Relaxed structures: Pb2CdSnS4

In Pb2CdSnS4, every Cd atom was replaced by Mg, Zn or Hg. Each began in the structure of Pb2CdSnS4, and the atoms and the lattice relaxed within its symmetry.

Pb2CdSnS4 (R-3m), relaxed in HSE06 (our DFT code):
{"group": "R-3m", "cell": {"a": 4.103, "c": 40.191}, "sites": [["Cd", "3a", 0, 0, 0], ["Pb", "6c", 0, 0, 0.2526], ["S", "6c", 0, 0, 0.125], ["S", "6c", 0, 0, 0.3695], ["Sn", "3b", 0, 0, 0.5]]}

Pb2CdSnS4 (R-3m), relaxed in LDA (CP2K):
{"group": "R-3m", "cell": {"a": 4.024, "c": 39.185}, "sites": [["Cd", "3a", 0, 0, 0], ["Pb", "6c", 0, 0, 0.2524], ["S", "6c", 0, 0, 0.125], ["S", "6c", 0, 0, 0.3698], ["Sn", "3b", 0, 0, 0.5]]}

Pb2MgSnS4 (R-3m), relaxed in PBEsol (our DFT code):
{"group": "R-3m", "cell": {"a": 4.011, "c": 39.915}, "sites": [["Mg", "3a", 0, 0, 0], ["Pb", "6c", 0, 0, 0.2534], ["S", "6c", 0, 0, 0.1248], ["S", "6c", 0, 0, 0.3674], ["Sn", "3b", 0, 0, 0.5]]}

Pb2MgSnS4 (R-3m), relaxed in r2SCAN (our DFT code):
{"group": "R-3m", "cell": {"a": 4.045, "c": 40.424}, "sites": [["Mg", "3a", 0, 0, 0], ["Pb", "6c", 0, 0, 0.2534], ["S", "6c", 0, 0, 0.1247], ["S", "6c", 0, 0, 0.3673], ["Sn", "3b", 0, 0, 0.5]]}

Pb2MgSnS4 (R-3m), relaxed in LDA (CP2K):
{"group": "R-3m", "cell": {"a": 3.978, "c": 39.326}, "sites": [["Mg", "3a", 0, 0, 0], ["Pb", "6c", 0, 0, 0.2531], ["S", "6c", 0, 0, 0.1246], ["S", "6c", 0, 0, 0.368], ["Sn", "3b", 0, 0, 0.5]]}

Pb2ZnSnS4 (R-3m), unstable to distortion according to a learned potential, relaxed in PBEsol (our DFT code):
{"group": "R-3m", "cell": {"a": 3.972, "c": 39.529}, "sites": [["Pb", "6c", 0, 0, 0.2549], ["S", "6c", 0, 0, 0.1241], ["S", "6c", 0, 0, 0.3654], ["Sn", "3b", 0, 0, 0.5], ["Zn", "3a", 0, 0, 0]]}

Pb2ZnSnS4 (R-3m), unstable to distortion according to a learned potential, relaxed in r2SCAN (our DFT code):
{"group": "R-3m", "cell": {"a": 4.014, "c": 40.042}, "sites": [["Pb", "6c", 0, 0, 0.2548], ["S", "6c", 0, 0, 0.1241], ["S", "6c", 0, 0, 0.3658], ["Sn", "3b", 0, 0, 0.5], ["Zn", "3a", 0, 0, 0]]}

Pb2ZnSnS4 (R-3m), unstable to distortion according to a learned potential, relaxed in LDA (CP2K):
{"group": "R-3m", "cell": {"a": 3.93, "c": 38.97}, "sites": [["Pb", "6c", 0, 0, 0.2548], ["S", "6c", 0, 0, 0.1238], ["S", "6c", 0, 0, 0.3655], ["Sn", "3b", 0, 0, 0.5], ["Zn", "3a", 0, 0, 0]]}

Pb2HgSnS4 (R-3m), unstable to distortion according to a learned potential, relaxed in PBEsol (our DFT code):
{"group": "R-3m", "cell": {"a": 4.085, "c": 39.444}, "sites": [["Hg", "3a", 0, 0, 0], ["Pb", "6c", 0, 0, 0.2526], ["S", "6c", 0, 0, 0.1254], ["S", "6c", 0, 0, 0.3703], ["Sn", "3b", 0, 0, 0.5]]}

Pb2HgSnS4 (R-3m), unstable to distortion according to a learned potential, relaxed in r2SCAN (our DFT code):
{"group": "R-3m", "cell": {"a": 4.13, "c": 39.984}, "sites": [["Hg", "3a", 0, 0, 0], ["Pb", "6c", 0, 0, 0.2525], ["S", "6c", 0, 0, 0.1254], ["S", "6c", 0, 0, 0.3706], ["Sn", "3b", 0, 0, 0.5]]}

Pb2HgSnS4 (R-3m), unstable to distortion according to a learned potential, relaxed in LDA (CP2K):
{"group": "R-3m", "cell": {"a": 4.043, "c": 38.931}, "sites": [["Hg", "3a", 0, 0, 0], ["Pb", "6c", 0, 0, 0.2524], ["S", "6c", 0, 0, 0.1251], ["S", "6c", 0, 0, 0.3705], ["Sn", "3b", 0, 0, 0.5]]}

Pb2ZnSnS4 (R-3m), held on the lattice of Pb2CdSnS4, relaxed in HSE06 (our DFT code):
{"group": "R-3m", "cell": {"a": 4.103, "c": 40.19}, "sites": [["Pb", "6c", 0, 0, 0.2547], ["S", "6c", 0, 0, 0.124], ["S", "6c", 0, 0, 0.3661], ["Sn", "3b", 0, 0, 0.5], ["Zn", "3a", 0, 0, 0]]}

Pb2ZnSnS4 (R-3m), held on the lattice of Pb2CdSnS4, relaxed in PBEsol (our DFT code):
{"group": "R-3m", "cell": {"a": 4.06, "c": 39.704}, "sites": [["Pb", "6c", 0, 0, 0.2549], ["S", "6c", 0, 0, 0.124], ["S", "6c", 0, 0, 0.3656], ["Sn", "3b", 0, 0, 0.5], ["Zn", "3a", 0, 0, 0]]}

Pb2ZnSnS4 (R-3m), held on the lattice of Pb2CdSnS4, relaxed in r2SCAN (our DFT code):
{"group": "R-3m", "cell": {"a": 4.102, "c": 40.255}, "sites": [["Pb", "6c", 0, 0, 0.2547], ["S", "6c", 0, 0, 0.124], ["S", "6c", 0, 0, 0.366], ["Sn", "3b", 0, 0, 0.5], ["Zn", "3a", 0, 0, 0]]}

Pb2ZnSnS4 (R-3m), held on the lattice of Pb2CdSnS4, relaxed in LDA (CP2K):
{"group": "R-3m", "cell": {"a": 4.024, "c": 39.18}, "sites": [["Pb", "6c", 0, 0, 0.2548], ["S", "6c", 0, 0, 0.1237], ["S", "6c", 0, 0, 0.3656], ["Sn", "3b", 0, 0, 0.5], ["Zn", "3a", 0, 0, 0]]}
